Relaxed structures: CdCN2

In CdCN2, every Cd atom was replaced by Ba or Hg. Each began in the structure of CdCN2, and the atoms and the lattice relaxed within its symmetry.

CdCN2 (R-3m), relaxed in vdW-DF2 (VASP):
{"group": "R-3m", "cell": {"a": 3.669, "c": 14.817}, "sites": [["C", "3b", 0, 0, 0.5], ["Cd", "3a", 0, 0, 0], ["N", "6c", 0, 0, 0.4165]]}

CdCN2 (R-3m), relaxed in PBEsol0 (VASP):
{"group": "R-3m", "cell": {"a": 3.522, "c": 14.478}, "sites": [["C", "3b", 0, 0, 0.5], ["Cd", "3a", 0, 0, 0], ["N", "6c", 0, 0, 0.4155]]}

BaCN2 (R-3m), relaxed in PBEsol (Quantum ESPRESSO):
{"group": "R-3m", "cell": {"a": 4.268, "c": 15.276}, "sites": [["Ba", "3a", 0, 0, 0], ["C", "3b", 0, 0, 0.5], ["N", "6c", 0, 0, 0.4189]]}

BaCN2 (R-3m), relaxed in LDA (VASP):
{"group": "R-3m", "cell": {"a": 4.199, "c": 15.145}, "sites": [["Ba", "3a", 0, 0, 0], ["C", "3b", 0, 0, 0.5], ["N", "6c", 0, 0, 0.4186]]}

BaCN2 (R-3m), relaxed in vdW-DF2 (VASP):
{"group": "R-3m", "cell": {"a": 4.344, "c": 15.677}, "sites": [["Ba", "3a", 0, 0, 0], ["C", "3b", 0, 0, 0.5], ["N", "6c", 0, 0, 0.4208]]}

BaCN2 (R-3m), relaxed in PBEsol0 (VASP):
{"group": "R-3m", "cell": {"a": 4.252, "c": 15.206}, "sites": [["Ba", "3a", 0, 0, 0], ["C", "3b", 0, 0, 0.5], ["N", "6c", 0, 0, 0.4193]]}

HgCN2 (R-3m), unstable to distortion according to a learned potential, relaxed in HSE06 (VASP):
{"group": "R-3m", "cell": {"a": 3.684, "c": 14.506}, "sites": [["C", "3b", 0, 0, 0.5], ["Hg", "3a", 0, 0, 0], ["N", "6c", 0, 0, 0.4154]]}

HgCN2 (R-3m), unstable to distortion according to a learned potential, relaxed in vdW-DF2 (VASP):
{"group": "R-3m", "cell": {"a": 3.821, "c": 14.908}, "sites": [["C", "3b", 0, 0, 0.5], ["Hg", "3a", 0, 0, 0], ["N", "6c", 0, 0, 0.4169]]}

HgCN2 (R-3m), unstable to distortion according to a learned potential, relaxed in PBEsol0 (VASP):
{"group": "R-3m", "cell": {"a": 3.625, "c": 14.451}, "sites": [["C", "3b", 0, 0, 0.5], ["Hg", "3a", 0, 0, 0], ["N", "6c", 0, 0, 0.4152]]}

HgCN2 (R-3m), held on the lattice of CdCN2, relaxed in HSE06 (VASP):
{"group": "R-3m", "cell": {"a": 3.578, "c": 14.528}, "sites": [["C", "3b", 0, 0, 0.5], ["Hg", "3a", 0, 0, 0], ["N", "6c", 0, 0, 0.4158]]}

HgCN2 (R-3m), held on the lattice of CdCN2, relaxed in PBEsol (Quantum ESPRESSO):
{"group": "R-3m", "cell": {"a": 3.534, "c": 14.525}, "sites": [["C", "3b", 0, 0, 0.5], ["Hg", "3a", 0, 0, 0], ["N", "6c", 0, 0, 0.4151]]}

HgCN2 (R-3m), held on the lattice of CdCN2, relaxed in r2SCAN (VASP):
{"group": "R-3m", "cell": {"a": 3.556, "c": 14.584}, "sites": [["C", "3b", 0, 0, 0.5], ["Hg", "3a", 0, 0, 0], ["N", "6c", 0, 0, 0.4158]]}

HgCN2 (R-3m), held on the lattice of CdCN2, relaxed in LDA (VASP):
{"group": "R-3m", "cell": {"a": 3.478, "c": 14.474}, "sites": [["C", "3b", 0, 0, 0.5], ["Hg", "3a", 0, 0, 0], ["N", "6c", 0, 0, 0.4153]]}

HgCN2 (R-3m), held on the lattice of CdCN2, relaxed in vdW-DF2 (VASP):
{"group": "R-3m", "cell": {"a": 3.669, "c": 14.818}, "sites": [["C", "3b", 0, 0, 0.5], ["Hg", "3a", 0, 0, 0], ["N", "6c", 0, 0, 0.4168]]}

HgCN2 (R-3m), held on the lattice of CdCN2, relaxed in PBEsol0 (VASP):
{"group": "R-3m", "cell": {"a": 3.522, "c": 14.478}, "sites": [["C", "3b", 0, 0, 0.5], ["Hg", "3a", 0, 0, 0], ["N", "6c", 0, 0, 0.4156]]}
